Relaxed structures: MoPt5

Films of MoPt5 with (10-10) faces were cut to different thicknesses. Each has the bulk's composition, and bare surfaces. Indices refer to the conventional cell of the ordered crystal (P-62m). On the hexagonal axes of the simpler crystal in which Mo and Pt aren't told apart, (10-10) is of the type {11-20}. The in-plane lattice was held at the bulk's, and all atoms relaxed.

The (10-10) surface of MoPt5 (P-62m), 4.1 Å film, relaxed in r2SCAN:
6
Lattice="4.5698 0 0 0 4.8088 0 0 0 15.7623" pbc="T T F"
Pt 0 0.053 6.529
Pt 2.285 1.587 6.558
Mo 0 2.409 7.881
Pt 2.285 3.929 7.881
Pt 0 0.053 9.234
Pt 2.285 1.587 9.205

The (10-10) surface of MoPt5 (P-62m), 4.1 Å film, relaxed in PBEsol:
6
Lattice="4.5412 0 0 0 4.7845 0 0 0 15.7623" pbc="T T F"
Pt 0 0.043 6.543
Pt 2.271 1.58 6.566
Mo 0 2.405 7.881
Pt 2.271 3.919 7.881
Pt 0 0.043 9.22
Pt 2.271 1.58 9.197

The (10-10) surface of MoPt5 (P-62m), 8.3 Å film, relaxed in r2SCAN:
12
Lattice="4.5698 0 0 0 4.8088 0 0 0 19.9058" pbc="T T F"
Pt 0 0.046 6.572
Pt 2.285 1.544 6.623
Pt 2.285 3.936 7.769
Mo 0 2.444 7.904
Pt 0 0.027 9.269
Pt 2.285 1.621 9.305
Pt 0 2.431 10.637
Pt 2.285 4.025 10.601
Mo 0 0.039 12.001
Pt 2.285 1.532 12.137
Pt 0 2.451 13.334
Pt 2.285 3.949 13.283

The (10-10) surface of MoPt5 (P-62m), 8.3 Å film, relaxed in PBEsol:
12
Lattice="4.5412 0 0 0 4.7845 0 0 0 19.9058" pbc="T T F"
Pt 0 0.041 6.587
Pt 2.271 1.543 6.636
Pt 2.271 3.926 7.787
Mo 0 2.429 7.909
Pt 0 0.02 9.27
Pt 2.271 1.61 9.305
Pt 0 2.412 10.636
Pt 2.271 4.002 10.6
Mo 0 0.037 11.997
Pt 2.271 1.534 12.118
Pt 0 2.434 13.319
Pt 2.271 3.936 13.27

The (10-10) surface of MoPt5 (P-62m), 12.4 Å film, relaxed in r2SCAN:
18
Lattice="4.5698 0 0 0 4.8088 0 0 0 24.0492" pbc="T T F"
Pt 0 0.037 6.545
Pt 2.285 1.551 6.624
Pt 2.285 3.93 7.757
Mo 0 2.434 7.879
Pt 0 0.02 9.26
Pt 2.285 1.615 9.297
Pt 0 2.435 10.638
Pt 2.285 4.019 10.649
Mo 0 0.007 12.025
Pt 2.285 1.572 12.025
Pt 0 2.435 13.411
Pt 2.285 4.019 13.4
Pt 0 0.02 14.789
Pt 2.285 1.615 14.752
Mo 0 2.434 16.171
Pt 2.285 3.93 16.292
Pt 2.285 1.551 17.425
Pt 0 0.037 17.504

The (10-10) surface of MoPt5 (P-62m), 12.4 Å film, relaxed in PBEsol:
18
Lattice="4.5412 0 0 0 4.7845 0 0 0 24.0492" pbc="T T F"
Pt 0 0.033 6.575
Pt 2.271 1.551 6.644
Pt 2.271 3.922 7.79
Mo 0 2.42 7.894
Pt 0 0.015 9.273
Pt 2.271 1.606 9.305
Pt 0 2.415 10.647
Pt 2.271 3.998 10.655
Mo 0 0.006 12.025
Pt 2.271 1.567 12.025
Pt 0 2.415 13.402
Pt 2.271 3.998 13.394
Pt 2.271 1.606 14.744
Pt 0 0.015 14.776
Mo 0 2.42 16.155
Pt 2.271 3.922 16.259
Pt 2.271 1.551 17.406
Pt 0 0.033 17.475

The (10-10) surface of MoPt5 (P-62m), 16.6 Å film, relaxed in r2SCAN:
24
Lattice="4.5698 0 0 0 4.8088 0 0 0 28.1927" pbc="T T F"
Pt 0 0.028 6.539
Pt 2.285 1.534 6.621
Pt 2.285 3.92 7.741
Mo 0 2.435 7.87
Pt 0 0.011 9.244
Pt 2.285 1.612 9.286
Pt 0 2.423 10.614
Pt 2.285 4.027 10.656
Mo 0 0.01 11.993
Pt 2.285 1.586 12.022
Pt 0 2.425 13.389
Pt 2.285 4.032 13.396
Pt 0 0.021 14.804
Pt 2.285 1.628 14.797
Mo 0 2.415 16.199
Pt 2.285 3.99 16.17
Pt 2.285 1.623 17.536
Pt 0 0.018 17.579
Pt 0 2.415 18.948
Pt 2.285 4.016 18.906
Mo 0 0.031 20.323
Pt 2.285 1.515 20.452
Pt 2.285 3.939 21.572
Pt 0 2.433 21.654

The (10-10) surface of MoPt5 (P-62m), 16.6 Å film, relaxed in PBEsol:
24
Lattice="4.5412 0 0 0 4.7845 0 0 0 28.1927" pbc="T T F"
Pt 0 0.027 6.578
Pt 2.271 1.537 6.649
Pt 2.271 3.913 7.784
Mo 0 2.42 7.896
Pt 0 0.007 9.269
Pt 2.271 1.604 9.305
Pt 0 2.406 10.638
Pt 2.271 4.004 10.667
Mo 0 0.009 12.006
Pt 2.271 1.578 12.033
Pt 0 2.408 13.396
Pt 2.271 4.008 13.397
Pt 0 0.016 14.797
Pt 2.271 1.616 14.796
Mo 0 2.401 16.187
Pt 2.271 3.971 16.16
Pt 2.271 1.611 17.525
Pt 0 0.014 17.554
Pt 0 2.4 18.923
Pt 2.271 3.997 18.887
Mo 0 0.028 20.297
Pt 2.271 1.521 20.408
Pt 2.271 3.929 21.543
Pt 0 2.419 21.615
